Relaxed structures: Li2BiAsF12

In Li2BiAsF12, every As atom was replaced by P or Sb. Each began in the structure of Li2BiAsF12, and the atoms and the lattice relaxed within its symmetry.

Li2BiAsF12 (P-1), relaxed in r2SCAN (GPAW):
{"group": "P-1", "cell": {"a": 5.033, "b": 5.388, "c": 8.776, "alpha": 74.09, "beta": 89.81, "gamma": 62.28}, "sites": [["As", "1a", 0, 0, 0], ["Bi", "1f", 0.5, 0, 0.5], ["F", "2i", 0.0101, 0.2211, 0.1112], ["F", "2i", 0.0509, 0.2273, 0.8303], ["F", "2i", 0.0513, 0.2567, 0.4378], ["F", "2i", 0.3937, 0.7784, 0.0485], ["F", "2i", 0.444, 0.7501, 0.6983], ["F", "2i", 0.4893, 0.7475, 0.3733], ["Li", "2i", 0.2566, 0.4903, 0.7652]]}

Li2BiAsF12 (P-1), relaxed in PBEsol (SIESTA):
{"group": "P-1", "cell": {"a": 5.037, "b": 5.422, "c": 8.76, "alpha": 105.54, "beta": 90.07, "gamma": 117.05}, "sites": [["As", "1a", 0, 0, 0], ["Bi", "1f", 0.5, 0, 0.5], ["F", "2i", 0.0261, 0.7772, 0.1111], ["F", "2i", 0.0416, 0.7425, 0.4418], ["F", "2i", 0.0449, 0.7724, 0.8233], ["F", "2i", 0.3989, 0.2236, 0.0418], ["F", "2i", 0.4522, 0.2537, 0.7073], ["F", "2i", 0.4808, 0.2593, 0.3721], ["Li", "2i", 0.2546, 0.5086, 0.7663]]}

Li2BiPF12 (P-1), relaxed in r2SCAN (GPAW):
{"group": "P-1", "cell": {"a": 4.971, "b": 5.32, "c": 8.686, "alpha": 73.81, "beta": 89.75, "gamma": 62.58}, "sites": [["Bi", "1f", 0.5, 0, 0.5], ["F", "2i", 0.0074, 0.209, 0.1039], ["F", "2i", 0.0472, 0.2588, 0.4364], ["F", "2i", 0.0488, 0.2142, 0.8399], ["F", "2i", 0.3694, 0.7938, 0.0469], ["F", "2i", 0.4465, 0.7477, 0.7029], ["F", "2i", 0.4883, 0.7453, 0.3724], ["Li", "2i", 0.2589, 0.4841, 0.7724], ["P", "1a", 0, 0, 0]]}

Li2BiPF12 (P-1), relaxed in PBEsol (SIESTA):
{"group": "P-1", "cell": {"a": 4.953, "b": 5.301, "c": 8.676, "alpha": 105.47, "beta": 90.4, "gamma": 116.57}, "sites": [["Bi", "1f", 0.5, 0, 0.5], ["F", "2i", 0.0158, 0.7894, 0.1053], ["F", "2i", 0.0361, 0.7376, 0.4388], ["F", "2i", 0.047, 0.7852, 0.838], ["F", "2i", 0.3714, 0.2054, 0.0441], ["F", "2i", 0.4548, 0.2539, 0.7124], ["F", "2i", 0.4771, 0.2634, 0.3706], ["Li", "2i", 0.2535, 0.5147, 0.775], ["P", "1a", 0, 0, 0]]}

Li2BiSbF12 (P-1), relaxed in PBEsol (SIESTA):
{"group": "P-1", "cell": {"a": 5.099, "b": 5.533, "c": 8.842, "alpha": 105.43, "beta": 90.04, "gamma": 117.33}, "sites": [["Bi", "1f", 0.5, 0, 0.5], ["F", "2i", 0.0202, 0.7606, 0.12], ["F", "2i", 0.045, 0.7471, 0.4476], ["F", "2i", 0.0535, 0.7603, 0.8117], ["F", "2i", 0.4288, 0.2399, 0.0498], ["F", "2i", 0.4524, 0.2531, 0.7032], ["F", "2i", 0.4767, 0.2537, 0.3737], ["Li", "2i", 0.2502, 0.5028, 0.7559], ["Sb", "1a", 0, 0, 0]]}

Li2BiPF12 (P-1), held on the lattice of Li2BiAsF12, relaxed in PBE (VASP):
{"group": "P-1", "cell": {"a": 5.279, "b": 5.495, "c": 9.158, "alpha": 106.16, "beta": 90.1, "gamma": 118.29}, "sites": [["Bi", "1f", 0.5, 0, 0.5], ["F", "2i", 0.0246, 0.2033, 0.8934], ["F", "2i", 0.0657, 0.7401, 0.4193], ["F", "2i", 0.0675, 0.7888, 0.8589], ["F", "2i", 0.3506, 0.2059, 0.0644], ["F", "2i", 0.425, 0.2467, 0.6867], ["F", "2i", 0.4814, 0.7421, 0.6263], ["Li", "2i", 0.2641, 0.5147, 0.7695], ["P", "1a", 0, 0, 0]]}

Li2BiPF12 (P-1), held on the lattice of Li2BiAsF12, relaxed in r2SCAN (GPAW):
{"group": "P-1", "cell": {"a": 5.033, "b": 5.388, "c": 8.774, "alpha": 74.1, "beta": 89.82, "gamma": 62.28}, "sites": [["Bi", "1f", 0.5, 0, 0.5], ["F", "2i", 0.0026, 0.2056, 0.1052], ["F", "2i", 0.0521, 0.2579, 0.4338], ["F", "2i", 0.0535, 0.2108, 0.8443], ["F", "2i", 0.3655, 0.7934, 0.0497], ["F", "2i", 0.4422, 0.7498, 0.6977], ["F", "2i", 0.4946, 0.7471, 0.3722], ["Li", "2i", 0.2601, 0.4853, 0.7715], ["P", "1a", 0, 0, 0]]}

Li2BiPF12 (P-1), held on the lattice of Li2BiAsF12, relaxed in PBEsol (SIESTA):
{"group": "P-1", "cell": {"a": 5.035, "b": 5.423, "c": 8.755, "alpha": 105.55, "beta": 90.07, "gamma": 117.03}, "sites": [["Bi", "1f", 0.5, 0, 0.5], ["F", "2i", 0.0081, 0.7961, 0.1077], ["F", "2i", 0.0417, 0.7428, 0.4375], ["F", "2i", 0.0545, 0.7889, 0.843], ["F", "2i", 0.3663, 0.205, 0.0484], ["F", "2i", 0.4536, 0.2545, 0.7078], ["F", "2i", 0.4867, 0.261, 0.3718], ["Li", "2i", 0.254, 0.5127, 0.7731], ["P", "1a", 0, 0, 0]]}
